Relaxed structures: HgZnSTe

In HgZnSTe, every Zn atom was replaced by Cu or Cd. Each began in the structure of HgZnSTe, and the atoms and the lattice relaxed within its symmetry.

HgZnSTe (R3m), relaxed in r2SCAN (our DFT code):
{"group": "R3m", "cell": {"a": 4.235, "c": 42.036}, "sites": [["Hg", "3a", 0, 0, 0.0031], ["Hg", "3a", 0, 0, 0.7504], ["S", "3a", 0, 0, 0.0627], ["S", "3a", 0, 0, 0.5617], ["Te", "3a", 0, 0, 0.3055], ["Te", "3a", 0, 0, 0.8172], ["Zn", "3a", 0, 0, 0.2429], ["Zn", "3a", 0, 0, 0.5064]]}

HgZnSTe (R3m), relaxed in PBEsol (our DFT code):
{"group": "R3m", "cell": {"a": 4.199, "c": 41.708}, "sites": [["Hg", "3a", 0, 0, 0.0033], ["Hg", "3a", 0, 0, 0.7502], ["S", "3a", 0, 0, 0.0628], ["S", "3a", 0, 0, 0.562], ["Te", "3a", 0, 0, 0.3055], ["Te", "3a", 0, 0, 0.8171], ["Zn", "3a", 0, 0, 0.2427], ["Zn", "3a", 0, 0, 0.5064]]}

HgZnSTe (R3m), relaxed in LDA (SIESTA):
{"group": "R3m", "cell": {"a": 4.138, "c": 41.003}, "sites": [["Hg", "3a", 0, 0, 0.2502], ["Hg", "3a", 0, 0, 0.997], ["S", "3a", 0, 0, 0.4373], ["S", "3a", 0, 0, 0.9371], ["Te", "3a", 0, 0, 0.1831], ["Te", "3a", 0, 0, 0.6946], ["Zn", "3a", 0, 0, 0.4928], ["Zn", "3a", 0, 0, 0.758]]}

HgCuSTe (R3m), relaxed in r2SCAN (our DFT code):
{"group": "R3m", "cell": {"a": 4.011, "c": 42.909}, "sites": [["Cu", "3a", 0, 0, 0.4899], ["Cu", "3a", 0, 0, 0.7621], ["Hg", "3a", 0, 0, 0.2447], ["Hg", "3a", 0, 0, 0.9955], ["S", "3a", 0, 0, 0.4385], ["S", "3a", 0, 0, 0.9384], ["Te", "3a", 0, 0, 0.1809], ["Te", "3a", 0, 0, 0.7]]}

HgCuSTe (R3m), relaxed in PBEsol (our DFT code):
{"group": "R3m", "cell": {"a": 3.958, "c": 42.638}, "sites": [["Cu", "3a", 0, 0, 0.2377], ["Cu", "3a", 0, 0, 0.5107], ["Hg", "3a", 0, 0, 0.0045], ["Hg", "3a", 0, 0, 0.7552], ["S", "3a", 0, 0, 0.0616], ["S", "3a", 0, 0, 0.562], ["Te", "3a", 0, 0, 0.2993], ["Te", "3a", 0, 0, 0.819]]}

HgCuSTe (R3m), relaxed in LDA (SIESTA):
{"group": "R3m", "cell": {"a": 3.877, "c": 42.502}, "sites": [["Cu", "3a", 0, 0, 0.2373], ["Cu", "3a", 0, 0, 0.5119], ["Hg", "3a", 0, 0, 0.0045], ["Hg", "3a", 0, 0, 0.7548], ["S", "3a", 0, 0, 0.0612], ["S", "3a", 0, 0, 0.5627], ["Te", "3a", 0, 0, 0.2994], ["Te", "3a", 0, 0, 0.818]]}

HgCdSTe (R3m), relaxed in LDA (SIESTA):
{"group": "R3m", "cell": {"a": 4.285, "c": 42.301}, "sites": [["Cd", "3a", 0, 0, 0.2454], ["Cd", "3a", 0, 0, 0.5052], ["Hg", "3a", 0, 0, 0.0042], ["Hg", "3a", 0, 0, 0.746], ["S", "3a", 0, 0, 0.0629], ["S", "3a", 0, 0, 0.5636], ["Te", "3a", 0, 0, 0.3111], ["Te", "3a", 0, 0, 0.8115]]}

HgCdSTe (R3m), held on the lattice of HgZnSTe, relaxed in r2SCAN (our DFT code):
{"group": "R3m", "cell": {"a": 4.235, "c": 42.042}, "sites": [["Cd", "3a", 0, 0, 0.4949], ["Cd", "3a", 0, 0, 0.7549], ["Hg", "3a", 0, 0, 0.2539], ["Hg", "3a", 0, 0, 0.9952], ["S", "3a", 0, 0, 0.4363], ["S", "3a", 0, 0, 0.9366], ["Te", "3a", 0, 0, 0.1886], ["Te", "3a", 0, 0, 0.6897]]}

HgCdSTe (R3m), held on the lattice of HgZnSTe, relaxed in PBEsol (our DFT code):
{"group": "R3m", "cell": {"a": 4.2, "c": 41.698}, "sites": [["Cd", "3a", 0, 0, 0.2449], ["Cd", "3a", 0, 0, 0.5053], ["Hg", "3a", 0, 0, 0.0049], ["Hg", "3a", 0, 0, 0.746], ["S", "3a", 0, 0, 0.0635], ["S", "3a", 0, 0, 0.5638], ["Te", "3a", 0, 0, 0.3102], ["Te", "3a", 0, 0, 0.8114]]}

HgCdSTe (R3m), held on the lattice of HgZnSTe, relaxed in LDA (SIESTA):
{"group": "R3m", "cell": {"a": 4.137, "c": 41.011}, "sites": [["Cd", "3a", 0, 0, 0.4942], ["Cd", "3a", 0, 0, 0.7554], ["Hg", "3a", 0, 0, 0.2546], ["Hg", "3a", 0, 0, 0.9951], ["S", "3a", 0, 0, 0.4357], ["S", "3a", 0, 0, 0.9363], ["Te", "3a", 0, 0, 0.1889], ["Te", "3a", 0, 0, 0.6899]]}
